Crystal record: TiCrV2O8 (C2/m)

This crystal was modelled from CrVO4 (Cmcm) by replacing 50% of the Cr by Ti in an ordered pattern.

How was it computed?
Structure relaxed by PBE in the program Quantum ESPRESSO. Also run on that structure: r2SCAN (VASP). Relaxed separately: the machine-learned potential SevenNet-0.

Computing times, on virtual CPUs of a shared server
Method | k-points | One run
PBE (Quantum ESPRESSO) | 6×6×5 | 2.6 min on 8 CPUs
r2SCAN (VASP) | 6×6×5 | not given
SevenNet-0 | n/a | under 1 s on 1 CPU
One run is the wall time to compute the 12-atom cell from scratch, at fixed geometry with those k-points, plus any analysis of its bands, orbitals and charges, which differs between methods.

A machine-learned potential finds that this structure, once disturbed, distorts and gains at least 17 meV per atom. PBE often misses the gap of magnetic compounds like this one. The spins were started parallel, and another order may lie lower.

Where are the atoms?
The crystal is monoclinic (C2/m). Its primitive cell in POSCAR format:
TiCrV2O8
1.0
2.8212 -4.2019 0.0125
2.8212 4.2019 -0.0125
0 -0.0183 6.1463
O V Ti Cr
8 2 1 1
Direct
0.7431 0.7913 0.2505
0.2569 0.2087 0.7495
0.7913 0.7431 0.7495
0.2087 0.2569 0.2505
0.2322 0.7678 0.469
0.7688 0.2312 0.9627
0.7678 0.2322 0.531
0.2312 0.7688 0.0373
0.6453 0.3547 0.7462
0.3547 0.6453 0.2538
0 0 0
0 0 0.5

What is known of its stability?
At 0 K, SevenNet-0 finds it unstable, with imaginary vibration at the zone centre (down to 117i cm⁻¹).

What does the calculation predict?
Formation energy (eV/atom): PBE gives −2.406
Spin moment per atom (μB): PBE gives 0.32, r2SCAN gives 0.33
Volume per atom (Å³): PBE gives 12.14, SevenNet-0 gives 12.45
Bulk modulus (GPa): SevenNet-0 gives 81

It has no band gap in PBE, and the states at the Fermi level are mainly V d and Ti d.